Relaxed structures: Sr2ZrO4

In Sr2ZrO4, a fraction x of the Sr atoms was replaced by Ba. Every composition used one cell of 14 atoms with 4 of these sites, and the atoms and the lattice relaxed.

BaSr3Zr2O8 (Amm2), unstable to distortion according to a learned potential, relaxed in PBEsol (VASP):
{"group": "Amm2", "cell": {"a": 5.834, "b": 5.834, "c": 12.84}, "sites": [["Ba", "2b", 0.5, 0, 0.8506], ["O", "2a", 0, 0, 0.1658], ["O", "2a", 0, 0, 0.8362], ["O", "2b", 0.5, 0, 0.3341], ["O", "2b", 0.5, 0, 0.6601], ["O", "8f", 0.2473, 0.2477, 0.5022], ["Sr", "2a", 0, 0, 0.3532], ["Sr", "2a", 0, 0, 0.6457], ["Sr", "2b", 0.5, 0, 0.1455], ["Zr", "2a", 0, 0, 0.0013], ["Zr", "2b", 0.5, 0, 0.4988]]}

BaSrZrO4 (Cmcm), unstable to distortion according to a learned potential, relaxed in PBEsol (VASP):
{"group": "Cmcm", "cell": {"a": 5.856, "b": 13.005, "c": 5.86}, "sites": [["Ba", "4c", 0, 0.399, 0.25], ["O", "4c", 0, 0.084, 0.75], ["O", "4c", 0, 0.4081, 0.75], ["O", "8d", 0.25, 0.25, 0], ["Sr", "4c", 0, 0.1047, 0.25], ["Zr", "4c", 0, 0.2478, 0.75]]}

Ba3SrZr2O8 (Amm2), relaxed in PBEsol (VASP):
{"group": "Amm2", "cell": {"a": 5.88, "b": 5.88, "c": 13.165}, "sites": [["Ba", "2a", 0, 0, 0.352], ["Ba", "2a", 0, 0, 0.6477], ["Ba", "2b", 0.5, 0, 0.8514], ["O", "2a", 0, 0, 0.1605], ["O", "2a", 0, 0, 0.8418], ["O", "2b", 0.5, 0, 0.336], ["O", "2b", 0.5, 0, 0.6584], ["O", "8f", 0.2526, 0.2478, 0.002], ["Sr", "2b", 0.5, 0, 0.1436], ["Zr", "2a", 0, 0, 0.0012], ["Zr", "2b", 0.5, 0, 0.4993]]}
